Relaxed structures: Nb6MoCr

In Nb6MoCr, one Cr atom in 4 was replaced by Mn, Cu or Sb. All runs used one cell of 32 atoms, in which the atoms and the lattice relaxed.

Nb6MoCr (I4/mmm), relaxed in r2SCAN:
{"group": "I4/mmm", "cell": {"a": 4.542, "c": 13.07}, "sites": [["Cr", "2b", 0, 0, 0.5], ["Mo", "2a", 0, 0, 0], ["Nb", "4e", 0, 0, 0.252], ["Nb", "8g", 0, 0.5, 0.1186]]}

Nb6MoCr (I4/mmm), relaxed in r2SCAN+rVV10:
{"group": "I4/mmm", "cell": {"a": 4.531, "c": 13.031}, "sites": [["Cr", "2b", 0, 0, 0.5], ["Mo", "2a", 0, 0, 0], ["Nb", "4e", 0, 0, 0.2521], ["Nb", "8g", 0, 0.5, 0.1186]]}

Nb6MoCr (I4/mmm), relaxed in HSE06:
{"group": "I4/mmm", "cell": {"a": 4.508, "c": 13.134}, "sites": [["Cr", "2b", 0, 0, 0.5], ["Mo", "2a", 0, 0, 0], ["Nb", "4e", 0, 0, 0.2509], ["Nb", "8g", 0, 0.5, 0.1172]]}

Nb6MoCr (I4/mmm), relaxed in HSE03:
{"group": "I4/mmm", "cell": {"a": 4.514, "c": 13.116}, "sites": [["Cr", "2b", 0, 0, 0.5], ["Mo", "2a", 0, 0, 0], ["Nb", "4e", 0, 0, 0.2509], ["Nb", "8g", 0, 0.5, 0.1174]]}

Mn substituting for Cr in Nb6MoCr (I4/mmm), 1 in 4, relaxed in r2SCAN:
{"group": "I4/mmm", "cell": {"a": 6.417, "c": 26.145}, "sites": [["Cr", "2b", 0, 0, 0.5], ["Cr", "4d", 0, 0.5, 0.25], ["Mn", "2a", 0, 0, 0], ["Mo", "4c", 0, 0.5, 0], ["Mo", "4e", 0, 0, 0.25], ["Nb", "4e", 0, 0, 0.1241], ["Nb", "4e", 0, 0, 0.3757], ["Nb", "8g", 0, 0.5, 0.1258], ["Nb", "16m", 0.2495, 0.2495, 0.0591], ["Nb", "16m", 0.25, 0.25, 0.3094]]}

Mn substituting for Cr in Nb6MoCr (I4/mmm), 1 in 4, relaxed in PBEsol:
{"group": "I4/mmm", "cell": {"a": 6.372, "c": 25.817}, "sites": [["Cr", "2b", 0, 0, 0.5], ["Cr", "4d", 0, 0.5, 0.25], ["Mn", "2a", 0, 0, 0], ["Mo", "4c", 0, 0.5, 0], ["Mo", "4e", 0, 0, 0.25], ["Nb", "4e", 0, 0, 0.124], ["Nb", "4e", 0, 0, 0.3758], ["Nb", "8g", 0, 0.5, 0.1258], ["Nb", "16m", 0.2495, 0.2495, 0.0595], ["Nb", "16m", 0.25, 0.25, 0.1902]]}

Mn substituting for Cr in Nb6MoCr (I4/mmm), 1 in 4, relaxed in r2SCAN+rVV10:
{"group": "I4/mmm", "cell": {"a": 6.4, "c": 26.066}, "sites": [["Cr", "2b", 0, 0, 0.5], ["Cr", "4d", 0, 0.5, 0.25], ["Mn", "2a", 0, 0, 0], ["Mo", "4c", 0, 0.5, 0], ["Mo", "4e", 0, 0, 0.25], ["Nb", "4e", 0, 0, 0.1241], ["Nb", "4e", 0, 0, 0.3757], ["Nb", "8g", 0, 0.5, 0.1258], ["Nb", "16m", 0.2494, 0.2494, 0.0591], ["Nb", "16m", 0.25, 0.25, 0.3094]]}

Mn substituting for Cr in Nb6MoCr (I4/mmm), 1 in 4, relaxed in HSE06:
{"group": "I4/mmm", "cell": {"a": 6.373, "c": 26.256}, "sites": [["Cr", "2b", 0, 0, 0.5], ["Cr", "4d", 0, 0.5, 0.25], ["Mn", "2a", 0, 0, 0], ["Mo", "4c", 0, 0.5, 0], ["Mo", "4e", 0, 0, 0.25], ["Nb", "4e", 0, 0, 0.1248], ["Nb", "4e", 0, 0, 0.3748], ["Nb", "8g", 0, 0.5, 0.1252], ["Nb", "16m", 0.2496, 0.2496, 0.0585], ["Nb", "16m", 0.25, 0.25, 0.1913]]}

Mn substituting for Cr in Nb6MoCr (I4/mmm), 1 in 4, relaxed in HSE03:
{"group": "I4/mmm", "cell": {"a": 6.381, "c": 26.22}, "sites": [["Cr", "2b", 0, 0, 0.5], ["Cr", "4d", 0, 0.5, 0.25], ["Mn", "2a", 0, 0, 0], ["Mo", "4c", 0, 0.5, 0], ["Mo", "4e", 0, 0, 0.2499], ["Nb", "4e", 0, 0, 0.1248], ["Nb", "4e", 0, 0, 0.3748], ["Nb", "8g", 0, 0.5, 0.1252], ["Nb", "16m", 0.2496, 0.2496, 0.0586], ["Nb", "16m", 0.25, 0.25, 0.1912]]}

Cu substituting for Cr in Nb6MoCr (I4/mmm), 1 in 4, relaxed in r2SCAN:
{"group": "I4/mmm", "cell": {"a": 6.437, "c": 26.097}, "sites": [["Cr", "2b", 0, 0, 0.5], ["Cr", "4d", 0, 0.5, 0.25], ["Cu", "2a", 0, 0, 0], ["Mo", "4c", 0, 0.5, 0], ["Mo", "4e", 0, 0, 0.2496], ["Nb", "4e", 0, 0, 0.124], ["Nb", "4e", 0, 0, 0.3732], ["Nb", "8g", 0, 0.5, 0.1256], ["Nb", "16m", 0.2454, 0.2454, 0.4402], ["Nb", "16m", 0.2493, 0.2493, 0.1904]]}

Cu substituting for Cr in Nb6MoCr (I4/mmm), 1 in 4, relaxed in PBEsol:
{"group": "I4/mmm", "cell": {"a": 6.391, "c": 25.787}, "sites": [["Cr", "2b", 0, 0, 0.5], ["Cr", "4d", 0, 0.5, 0.25], ["Cu", "2a", 0, 0, 0], ["Mo", "4c", 0, 0.5, 0], ["Mo", "4e", 0, 0, 0.2494], ["Nb", "4e", 0, 0, 0.1239], ["Nb", "4e", 0, 0, 0.3732], ["Nb", "8g", 0, 0.5, 0.1256], ["Nb", "16m", 0.2457, 0.2457, 0.4399], ["Nb", "16m", 0.2493, 0.2493, 0.19]]}

Cu substituting for Cr in Nb6MoCr (I4/mmm), 1 in 4, relaxed in r2SCAN+rVV10:
{"group": "I4/mmm", "cell": {"a": 6.421, "c": 26.019}, "sites": [["Cr", "2b", 0, 0, 0.5], ["Cr", "4d", 0, 0.5, 0.25], ["Cu", "2a", 0, 0, 0], ["Mo", "4c", 0, 0.5, 0], ["Mo", "4e", 0, 0, 0.2496], ["Nb", "4e", 0, 0, 0.1239], ["Nb", "4e", 0, 0, 0.3732], ["Nb", "8g", 0, 0.5, 0.1256], ["Nb", "16m", 0.2455, 0.2455, 0.4402], ["Nb", "16m", 0.2493, 0.2493, 0.1903]]}

Cu substituting for Cr in Nb6MoCr (I4/mmm), 1 in 4, relaxed in HSE06:
{"group": "I4/mmm", "cell": {"a": 6.4, "c": 26.142}, "sites": [["Cr", "2b", 0, 0, 0.5], ["Cr", "4d", 0, 0.5, 0.25], ["Cu", "2a", 0, 0, 0], ["Mo", "4c", 0, 0.5, 0], ["Mo", "4e", 0, 0, 0.2497], ["Nb", "4e", 0, 0, 0.1245], ["Nb", "4e", 0, 0, 0.3727], ["Nb", "8g", 0, 0.5, 0.1251], ["Nb", "16m", 0.2445, 0.2445, 0.4404], ["Nb", "16m", 0.2493, 0.2493, 0.191]]}

Cu substituting for Cr in Nb6MoCr (I4/mmm), 1 in 4, relaxed in HSE03:
{"group": "I4/mmm", "cell": {"a": 6.406, "c": 26.121}, "sites": [["Cr", "2b", 0, 0, 0.5], ["Cr", "4d", 0, 0.5, 0.25], ["Cu", "2a", 0, 0, 0], ["Mo", "4c", 0, 0.5, 0], ["Mo", "4e", 0, 0, 0.2497], ["Nb", "4e", 0, 0, 0.1245], ["Nb", "4e", 0, 0, 0.3728], ["Nb", "8g", 0, 0.5, 0.1251], ["Nb", "16m", 0.2445, 0.2445, 0.4403], ["Nb", "16m", 0.2493, 0.2493, 0.1909]]}

Sb substituting for Cr in Nb6MoCr (I4/mmm), 1 in 4, relaxed in r2SCAN:
{"group": "I4/mmm", "cell": {"a": 6.49, "c": 26.093}, "sites": [["Cr", "2b", 0, 0, 0.5], ["Cr", "4d", 0, 0.5, 0.25], ["Mo", "4c", 0, 0.5, 0], ["Mo", "4e", 0, 0, 0.2485], ["Nb", "4e", 0, 0, 0.1233], ["Nb", "4e", 0, 0, 0.3712], ["Nb", "8g", 0, 0.5, 0.1264], ["Nb", "16m", 0.2403, 0.2403, 0.4385], ["Nb", "16m", 0.2484, 0.2484, 0.1906], ["Sb", "2a", 0, 0, 0]]}

Sb substituting for Cr in Nb6MoCr (I4/mmm), 1 in 4, relaxed in PBEsol:
{"group": "I4/mmm", "cell": {"a": 6.441, "c": 25.794}, "sites": [["Cr", "2b", 0, 0, 0.5], ["Cr", "4d", 0, 0.5, 0.25], ["Mo", "4c", 0, 0.5, 0], ["Mo", "4e", 0, 0, 0.2484], ["Nb", "4e", 0, 0, 0.1232], ["Nb", "4e", 0, 0, 0.3715], ["Nb", "8g", 0, 0.5, 0.1264], ["Nb", "16m", 0.2406, 0.2406, 0.4383], ["Nb", "16m", 0.2484, 0.2484, 0.1903], ["Sb", "2a", 0, 0, 0]]}

Sb substituting for Cr in Nb6MoCr (I4/mmm), 1 in 4, relaxed in r2SCAN+rVV10:
{"group": "I4/mmm", "cell": {"a": 6.473, "c": 26.017}, "sites": [["Cr", "2b", 0, 0, 0.5], ["Cr", "4d", 0, 0.5, 0.25], ["Mo", "4c", 0, 0.5, 0], ["Mo", "4e", 0, 0, 0.2485], ["Nb", "4e", 0, 0, 0.1232], ["Nb", "4e", 0, 0, 0.3712], ["Nb", "8g", 0, 0.5, 0.1264], ["Nb", "16m", 0.2404, 0.2404, 0.4385], ["Nb", "16m", 0.2484, 0.2484, 0.1906], ["Sb", "2a", 0, 0, 0]]}

Sb substituting for Cr in Nb6MoCr (I4/mmm), 1 in 4, relaxed in HSE06:
{"group": "I4/mmm", "cell": {"a": 6.45, "c": 26.131}, "sites": [["Cr", "2b", 0, 0, 0.5], ["Cr", "4d", 0, 0.5, 0.25], ["Mo", "4c", 0, 0.5, 0], ["Mo", "4e", 0, 0, 0.2485], ["Nb", "4e", 0, 0, 0.1235], ["Nb", "4e", 0, 0, 0.3707], ["Nb", "8g", 0, 0.5, 0.1259], ["Nb", "16m", 0.2397, 0.2397, 0.4389], ["Nb", "16m", 0.2482, 0.2482, 0.1911], ["Sb", "2a", 0, 0, 0]]}

Sb substituting for Cr in Nb6MoCr (I4/mmm), 1 in 4, relaxed in HSE03:
{"group": "I4/mmm", "cell": {"a": 6.457, "c": 26.106}, "sites": [["Cr", "2b", 0, 0, 0.5], ["Cr", "4d", 0, 0.5, 0.25], ["Mo", "4c", 0, 0.5, 0], ["Mo", "4e", 0, 0, 0.2485], ["Nb", "4e", 0, 0, 0.1235], ["Nb", "4e", 0, 0, 0.3708], ["Nb", "8g", 0, 0.5, 0.1259], ["Nb", "16m", 0.2397, 0.2397, 0.4389], ["Nb", "16m", 0.2482, 0.2482, 0.1911], ["Sb", "2a", 0, 0, 0]]}
